Relaxed structures: YSi2

In YSi2, one Si atom in 16 was replaced by Zn or Bi. All runs used one cell of 24 atoms, in which the atoms and the lattice relaxed.

YSi2 (P6/mmm), relaxed in OFR2 (VASP):
{"group": "P6/mmm", "cell": {"a": 4.077, "c": 3.931}, "sites": [["Si", "2d", "1/3", "2/3", 0.5], ["Y", "1a", 0, 0, 0]]}

Zn substituting for Si in YSi2 (P6/mmm), 1 in 16, relaxed in r2SCAN (VASP):
{"group": "P-6m2", "cell": {"a": 8.133, "c": 8.001}, "sites": [["Si", "1a", 0, 0, 0], ["Si", "1b", 0, 0, 0.5], ["Si", "1c", "1/3", "2/3", 0], ["Si", "3j", 0.3321, 0.166, 0], ["Si", "3j", 0.5009, 0.0017, 0], ["Si", "3k", 0.3301, 0.1651, 0.5], ["Si", "3k", 0.5012, 0.0024, 0.5], ["Y", "2i", "2/3", "1/3", 0.2474], ["Y", "6n", 0.1638, 0.3275, 0.2452], ["Zn", "1d", "1/3", "2/3", 0.5]]}

Zn substituting for Si in YSi2 (P6/mmm), 1 in 16, relaxed in PBEsol (GPAW):
{"group": "P-6m2", "cell": {"a": 8.137, "c": 7.774}, "sites": [["Si", "1a", 0, 0, 0], ["Si", "1e", "2/3", "1/3", 0], ["Si", "1f", "2/3", "1/3", 0.5], ["Si", "3j", 0.1672, 0.3344, 0], ["Si", "3j", 0.5004, 0.0008, 0], ["Si", "3k", 0.1672, 0.3343, 0.5], ["Si", "3k", 0.5012, 0.0025, 0.5], ["Y", "2h", "1/3", "2/3", 0.2484], ["Y", "6n", 0.3389, 0.1694, 0.246], ["Zn", "1b", 0, 0, 0.5]]}

Zn substituting for Si in YSi2 (P6/mmm), 1 in 16, relaxed in OFR2 (VASP):
{"group": "P-6m2", "cell": {"a": 8.131, "c": 7.882}, "sites": [["Si", "1b", 0, 0, 0.5], ["Si", "1e", "2/3", "1/3", 0], ["Si", "1f", "2/3", "1/3", 0.5], ["Si", "3j", 0.1673, 0.3346, 0], ["Si", "3j", 0.5014, 0.0028, 0], ["Si", "3k", 0.1674, 0.3348, 0.5], ["Si", "3k", 0.5006, 0.0011, 0.5], ["Y", "2h", "1/3", "2/3", 0.2523], ["Y", "6n", 0.3389, 0.1694, 0.2546], ["Zn", "1a", 0, 0, 0]]}

Bi substituting for Si in YSi2 (P6/mmm), 1 in 16, relaxed in r2SCAN (VASP):
{"group": "P-6m2", "cell": {"a": 8.345, "c": 7.993}, "sites": [["Bi", "1b", 0, 0, 0.5], ["Si", "1a", 0, 0, 0], ["Si", "1e", "2/3", "1/3", 0], ["Si", "1f", "2/3", "1/3", 0.5], ["Si", "3j", 0.0003, 0.5001, 0], ["Si", "3j", 0.1661, 0.3323, 0], ["Si", "3k", 0.1866, 0.3732, 0.5], ["Si", "3k", 0.5052, 0.0104, 0.5], ["Y", "2h", "1/3", "2/3", 0.2421], ["Y", "6n", 0.3475, 0.1738, 0.2419]]}

Bi substituting for Si in YSi2 (P6/mmm), 1 in 16, relaxed in PBEsol (GPAW):
{"group": "P-6m2", "cell": {"a": 8.339, "c": 7.776}, "sites": [["Bi", "1a", 0, 0, 0], ["Si", "1b", 0, 0, 0.5], ["Si", "1e", "2/3", "1/3", 0], ["Si", "1f", "2/3", "1/3", 0.5], ["Si", "3j", 0.1852, 0.3704, 0], ["Si", "3j", 0.5047, 0.0094, 0], ["Si", "3k", 0.0005, 0.5002, 0.5], ["Si", "3k", 0.1661, 0.3323, 0.5], ["Y", "2h", "1/3", "2/3", 0.257], ["Y", "6n", 0.3472, 0.1736, 0.2563]]}

Bi substituting for Si in YSi2 (P6/mmm), 1 in 16, relaxed in OFR2 (VASP):
{"group": "P-6m2", "cell": {"a": 8.338, "c": 7.881}, "sites": [["Bi", "1f", "2/3", "1/3", 0.5], ["Si", "1a", 0, 0, 0], ["Si", "1b", 0, 0, 0.5], ["Si", "1e", "2/3", "1/3", 0], ["Si", "3j", 0.1668, 0.3336, 0], ["Si", "3j", 0.5006, 0.0011, 0], ["Si", "3k", 0.0386, 0.5193, 0.5], ["Si", "3k", 0.1616, 0.3232, 0.5], ["Y", "2h", "1/3", "2/3", 0.2422], ["Y", "6n", 0.3195, 0.1598, 0.2425]]}
